Relaxed structures: HgSe

In HgSe, one Hg atom in 12 was replaced by Sc, Zr or Hf. All runs used one cell of 24 atoms, in which the atoms and the lattice relaxed.

Sc substituting for Hg in HgSe (P3221), 1 in 12, relaxed in PBEsol:
24
Lattice="8.5109 0 0 -4.2555 7.0811 -0.2048 0 -0.2508 9.9222" pbc="T T T"
Hg 3.578 5.85 -0.163
Hg -0.67 5.894 -0.16
Hg 6.02 2.403 0.109
Se -0.188 3.516 1.54
Se 4.067 3.481 1.563
Se 1.998 -0.042 1.654
Se 6.268 -0.042 1.654
Hg 1.764 4.595 2.994
Hg -2.804 4.651 3.179
Hg -0.677 1.148 3.265
Hg 3.585 1.104 3.263
Se 1.137 1.834 4.865
Se 5.381 1.78 4.912
Se -1.23 5.505 5.04
Se 3.322 5.389 5.061
Hg 3.566 3.306 6.543
Hg -0.69 3.441 6.482
Sc 1.07 -0.167 6.615
Hg 5.506 -0.167 6.615
Se 3.025 1.241 7.985
Se -0.934 1.358 7.964
Se 1.126 4.966 8.113
Se 5.393 4.912 8.159
Hg 1.452 2.096 9.846

Sc substituting for Hg in HgSe (P3221), 1 in 12, relaxed in r2SCAN:
24
Lattice="9.0852 0 0 -4.5426 7.0898 -0.3065 0 -0.3855 10.202" pbc="T T T"
Hg 3.963 5.998 -0.199
Hg 6.789 2.621 0.184
Se 0.103 3.545 1.49
Se 4.645 3.417 1.604
Se 2.309 -0.064 1.7
Se 6.867 -0.064 1.7
Hg 2.246 4.34 2.91
Hg -0.579 0.963 3.293
Hg 6.074 4.509 3.342
Hg 3.889 0.887 3.392
Se 1.077 1.701 4.98
Se 5.562 1.625 5.104
Se 3.441 5.322 5.203
Se -1.559 5.387 5.192
Hg -0.914 3.334 6.615
Hg 3.629 3.242 6.681
Sc 0.907 -0.257 6.801
Hg 5.751 -0.257 6.801
Se 2.984 1.189 8.104
Se 7.984 1.254 8.093
Se 1.019 4.951 8.193
Se 5.619 4.875 8.317
Hg -0.653 5.689 9.904
Hg 1.531 2.067 9.954

Zr substituting for Hg in HgSe (P3221), 1 in 12, relaxed in PBEsol:
24
Lattice="8.7253 0.0587 0.1695 -4.3226 7.005 -0.232 0.1818 -0.1946 9.9928" pbc="T T T"
Hg -0.51 5.815 -0.115
Hg 3.847 5.816 0.031
Hg 6.333 2.453 0.521
Se -0.155 3.43 1.463
Se 2.158 6.979 1.492
Se 2.213 -0.007 1.684
Se 4.291 3.555 1.736
Hg -2.863 4.682 3.246
Hg 3.768 1.099 3.349
Hg 8.074 1.1 3.414
Hg 1.582 4.606 3.503
Se 1.202 1.637 4.903
Se 5.55 1.828 4.993
Se -1.335 5.527 5.165
Se 3.793 5.667 5.288
Hg -0.434 3.436 6.411
Hg 1.365 6.873 6.388
Hg 3.703 3.444 6.537
Zr 0.957 -0.01 7.055
Se 3.152 1.365 7.985
Se 1.326 4.967 8.085
Se 7.686 1.475 8.166
Se -2.901 4.883 8.231
Hg 1.73 2.119 9.972

Hf substituting for Hg in HgSe (P3221), 1 in 12, relaxed in PBEsol:
24
Lattice="9.1358 0.2038 0.1058 -4.4192 6.8711 -0.2761 0.1094 -0.3009 10.1157" pbc="T T T"
Hg 4.297 5.865 0.063
Hg 7.056 2.581 0.487
Se 0.065 3.583 1.367
Se 2.433 6.916 1.374
Se 2.35 0.163 1.623
Se 4.932 3.577 1.641
Hg 3.941 1.171 3.278
Hg 2.283 3.948 3.291
Hg -2.91 4.509 3.378
Hg 8.278 0.966 3.504
Se 0.97 1.527 4.939
Se 5.656 1.839 4.993
Se -1.494 5.453 5.238
Se 3.934 5.599 5.366
Hg 1.396 6.795 6.362
Hg -0.505 3.375 6.467
Hg 3.649 3.377 6.545
Hf 0.82 -0.071 7.111
Se 3.05 1.294 7.929
Se 1.26 4.916 8.043
Se 7.946 1.528 8.132
Se -3.038 4.796 8.319
Hg -0.401 5.508 9.871
Hg 1.745 2.068 9.97

Hf substituting for Hg in HgSe (P3221), 1 in 12, relaxed in r2SCAN:
24
Lattice="9.5949 0.2232 0.0728 -4.6266 6.9099 -0.2739 0.075 -0.3146 10.3705" pbc="T T T"
Hg 4.608 5.98 0.104
Hg 7.593 2.742 0.487
Se 0.207 3.618 1.331
Se 2.752 7.016 1.43
Se 5.392 3.582 1.618
Se 2.633 0.198 1.666
Hg 2.595 3.815 3.222
Hg 4.206 1.098 3.386
Hg 8.852 0.96 3.527
Hg -3.01 4.44 3.46
Se 0.93 1.56 5.09
Se 5.849 1.794 5.149
Se -1.713 5.411 5.384
Se 4.001 5.557 5.546
Hg 1.293 6.826 6.537
Hg 3.667 3.361 6.724
Hg -0.935 3.383 6.771
Hf 0.713 -0.141 7.137
Se 3.012 1.293 8.065
Se 1.149 4.98 8.225
Se 8.357 1.512 8.319
Se -3.259 4.97 8.595
Hg 1.788 2.166 10.095
Hg -0.367 5.696 10.111
